Relaxed structures: TiAl

Shear strain was applied to TiAl between [110] and [001]. The strain is the decrease of the right angle between them, in hundredths of a radian. Only the atoms relaxed in the strained cells.

TiAl (P4/mmm), relaxed in LDA (VASP):
{"group": "P4/mmm", "cell": {"a": 2.768, "c": 4.01}, "sites": [["Al", "1d", 0.5, 0.5, 0.5], ["Ti", "1a", 0, 0, 0]]}

TiAl (P4/mmm), relaxed in LAK (VASP):
{"group": "P4/mmm", "cell": {"a": 2.837, "c": 4.075}, "sites": [["Al", "1d", 0.5, 0.5, 0.5], ["Ti", "1a", 0, 0, 0]]}

TiAl (P4/mmm), relaxed in HSE03 (our DFT code):
{"group": "P4/mmm", "cell": {"a": 2.805, "c": 4.081}, "sites": [["Al", "1d", 0.5, 0.5, 0.5], ["Ti", "1a", 0, 0, 0]]}

TiAl (P4/mmm), relaxed in BLYP (SIESTA):
{"group": "P4/mmm", "cell": {"a": 2.854, "c": 4.151}, "sites": [["Al", "1d", 0.5, 0.5, 0.5], ["Ti", "1a", 0, 0, 0]]}

TiAl (P4/mmm), +1.5% shear strain between [110] and [001], relaxed in r2SCAN (our DFT code):
{"group": "C2/m", "cell": {"a": 3.977, "b": 3.976, "c": 4.062, "beta": 90.86}, "sites": [["Al", "2d", 0, 0.5, 0.5], ["Ti", "2a", 0, 0, 0]]}

TiAl (P4/mmm), +1.5% shear strain between [110] and [001], relaxed in PBEsol (our DFT code):
{"group": "C2/m", "cell": {"a": 3.953, "b": 3.953, "c": 4.038, "beta": 90.86}, "sites": [["Al", "2d", 0, 0.5, 0.5], ["Ti", "2a", 0, 0, 0]]}

TiAl (P4/mmm), +1.5% shear strain between [110] and [001], relaxed in LDA (VASP):
{"group": "C2/m", "cell": {"a": 3.914, "b": 3.914, "c": 4.01, "beta": 90.86}, "sites": [["Al", "2d", 0, 0.5, 0.5], ["Ti", "2a", 0, 0, 0]]}

TiAl (P4/mmm), +1.5% shear strain between [110] and [001], relaxed in LAK (VASP):
{"group": "C2/m", "cell": {"a": 4.013, "b": 4.013, "c": 4.074, "beta": 90.86}, "sites": [["Al", "2d", 0, 0.5, 0.5], ["Ti", "2a", 0, 0, 0]]}

TiAl (P4/mmm), +1.5% shear strain between [110] and [001], relaxed in HSE03 (our DFT code):
{"group": "C2/m", "cell": {"a": 3.967, "b": 3.967, "c": 4.081, "beta": 90.86}, "sites": [["Al", "2d", 0, 0.5, 0.5], ["Ti", "2a", 0, 0, 0]]}

TiAl (P4/mmm), +1.5% shear strain between [110] and [001], relaxed in HSE06 (our DFT code):
{"group": "C2/m", "cell": {"a": 3.964, "b": 3.964, "c": 4.078, "beta": 90.86}, "sites": [["Al", "2d", 0, 0.5, 0.5], ["Ti", "2a", 0, 0, 0]]}

TiAl (P4/mmm), +1.5% shear strain between [110] and [001], relaxed in BLYP (SIESTA):
{"group": "C2/m", "cell": {"a": 4.036, "b": 4.036, "c": 4.151, "beta": 90.86}, "sites": [["Al", "2d", 0, 0.5, 0.5], ["Ti", "2a", 0, 0, 0]]}

TiAl (P4/mmm), +3% shear strain between [110] and [001], relaxed in r2SCAN (our DFT code):
{"group": "C2/m", "cell": {"a": 3.977, "b": 3.976, "c": 4.062, "beta": 91.72}, "sites": [["Al", "2d", 0, 0.5, 0.5], ["Ti", "2a", 0, 0, 0]]}

TiAl (P4/mmm), +3% shear strain between [110] and [001], relaxed in PBEsol (our DFT code):
{"group": "C2/m", "cell": {"a": 3.954, "b": 3.953, "c": 4.039, "beta": 91.72}, "sites": [["Al", "2d", 0, 0.5, 0.5], ["Ti", "2a", 0, 0, 0]]}

TiAl (P4/mmm), +3% shear strain between [110] and [001], relaxed in LDA (VASP):
{"group": "C2/m", "cell": {"a": 3.915, "b": 3.914, "c": 4.01, "beta": 91.72}, "sites": [["Al", "2d", 0, 0.5, 0.5], ["Ti", "2a", 0, 0, 0]]}

TiAl (P4/mmm), +3% shear strain between [110] and [001], relaxed in LAK (VASP):
{"group": "C2/m", "cell": {"a": 4.013, "b": 4.013, "c": 4.075, "beta": 91.72}, "sites": [["Al", "2d", 0, 0.5, 0.5], ["Ti", "2a", 0, 0, 0]]}

TiAl (P4/mmm), +3% shear strain between [110] and [001], relaxed in HSE03 (our DFT code):
{"group": "C2/m", "cell": {"a": 3.967, "b": 3.967, "c": 4.081, "beta": 91.72}, "sites": [["Al", "2d", 0, 0.5, 0.5], ["Ti", "2a", 0, 0, 0]]}

TiAl (P4/mmm), +3% shear strain between [110] and [001], relaxed in HSE06 (our DFT code):
{"group": "C2/m", "cell": {"a": 3.965, "b": 3.964, "c": 4.079, "beta": 91.72}, "sites": [["Al", "2d", 0, 0.5, 0.5], ["Ti", "2a", 0, 0, 0]]}

TiAl (P4/mmm), +3% shear strain between [110] and [001], relaxed in BLYP (SIESTA):
{"group": "C2/m", "cell": {"a": 4.037, "b": 4.036, "c": 4.152, "beta": 91.72}, "sites": [["Al", "2d", 0, 0.5, 0.5], ["Ti", "2a", 0, 0, 0]]}

TiAl (P4/mmm), +4.5% shear strain between [110] and [001], relaxed in r2SCAN (our DFT code):
{"group": "C2/m", "cell": {"a": 3.977, "b": 3.976, "c": 4.063, "beta": 92.58}, "sites": [["Al", "2d", 0, 0.5, 0.5], ["Ti", "2a", 0, 0, 0]]}

TiAl (P4/mmm), +4.5% shear strain between [110] and [001], relaxed in PBEsol (our DFT code):
{"group": "C2/m", "cell": {"a": 3.954, "b": 3.953, "c": 4.039, "beta": 92.58}, "sites": [["Al", "2d", 0, 0.5, 0.5], ["Ti", "2a", 0, 0, 0]]}

TiAl (P4/mmm), +4.5% shear strain between [110] and [001], relaxed in LDA (VASP):
{"group": "C2/m", "cell": {"a": 3.915, "b": 3.914, "c": 4.011, "beta": 92.58}, "sites": [["Al", "2d", 0, 0.5, 0.5], ["Ti", "2a", 0, 0, 0]]}

TiAl (P4/mmm), +4.5% shear strain between [110] and [001], relaxed in LAK (VASP):
{"group": "C2/m", "cell": {"a": 4.014, "b": 4.013, "c": 4.075, "beta": 92.58}, "sites": [["Al", "2d", 0, 0.5, 0.5], ["Ti", "2a", 0, 0, 0]]}

TiAl (P4/mmm), +4.5% shear strain between [110] and [001], relaxed in HSE03 (our DFT code):
{"group": "C2/m", "cell": {"a": 3.968, "b": 3.967, "c": 4.082, "beta": 92.58}, "sites": [["Al", "2d", 0, 0.5, 0.5], ["Ti", "2a", 0, 0, 0]]}

TiAl (P4/mmm), +4.5% shear strain between [110] and [001], relaxed in HSE06 (our DFT code):
{"group": "C2/m", "cell": {"a": 3.965, "b": 3.964, "c": 4.079, "beta": 92.58}, "sites": [["Al", "2d", 0, 0.5, 0.5], ["Ti", "2a", 0, 0, 0]]}

TiAl (P4/mmm), +4.5% shear strain between [110] and [001], relaxed in BLYP (SIESTA):
{"group": "C2/m", "cell": {"a": 4.037, "b": 4.036, "c": 4.152, "beta": 92.58}, "sites": [["Al", "2d", 0, 0.5, 0.5], ["Ti", "2a", 0, 0, 0]]}
